Crystal record: ScTa6Nb2 (Immm)

This crystal was built from TiNb8 (I4/mmm) by replacing Ti by Sc, then replacing 75% of the Nb by Ta in an ordered pattern.

Method
The geometry is from r2SCAN (our DFT code, 500 eV cutoff) under symmetry constraints. Values from the hybrid HSE06 (our DFT code), PBEsol (our DFT code) and the machine-learned potential PET-OMAD-S follow a separate relaxation.

Computing times, on virtual CPUs of a shared AMD EPYC server
Method | k-points | One run
r2SCAN (our DFT code) | 10×10×10 | 1.8 min on 2 CPUs
r2SCAN (VASP) | 10×10×10 | not given
PBEsol (our DFT code) | 10×10×10 | 2.4 min on 1 CPU
r2SCAN-L (VASP) | 10×10×10 | not given
r2SCAN+D3(BJ)+SOC (our DFT code) | 10×10×10 | 2 min on 6 CPUs
HSE06 (our DFT code) | 10×10×10 | 80 s on 16 CPUs
PET-OMAD-S | n/a | under 1 s on 1 CPU
One run is the wall time to compute the 9-atom cell from scratch, at fixed geometry with those k-points, plus any analysis of its bands, orbitals and charges, which differs between methods.

HSE06 tends to make a metal's bands too wide and its moments too large, so a GGA is often nearer to measurement. The density of states is a broadened average over interpolated bands, and can be 20% or more from the value at the Fermi level itself. The k-mesh alone can make changes of about 3% in the density of states, so its trend here is hardly resolved.

Structure
The crystal is orthorhombic (Immm). Its primitive cell in extended XYZ format, in Å:
9
Lattice="0 0 -3.3361 5.0156 -4.9856 -1.6681 -5.0156 -4.9856 1.6681" pbc="T T T"
Sc 0 0 0
Ta -1.732 -1.747 -1.668
Ta 1.732 -8.224 -1.668
Ta 1.732 -1.747 -1.668
Ta -1.732 -8.224 -1.668
Ta -1.654 -4.986 -1.668
Ta 1.654 -4.986 -1.668
Nb 0 -6.632 0
Nb 0 -3.339 0

Properties
Property | r2SCAN | HSE06 | PBEsol | PET-OMAD-S
Formation energy (eV/atom) | 0.105 | 0.105 | 0.095 | 0.084
Volume per atom (Å³) | 18.54 | 18.61 | 18.05 | 18.01
Bulk modulus (GPa) | n/a | n/a | n/a | 142
Density of states within 0.4 eV of E_F (states/eV per atom) | 1.32 | 1.09 | 1.36 | n/a

It has no band gap in r2SCAN. It has none in HSE06 either.

Stability
At 0 K, PET-OMAD-S finds no imaginary vibration in a supercell of 36 atoms. In r2SCAN it is unstable against its elements.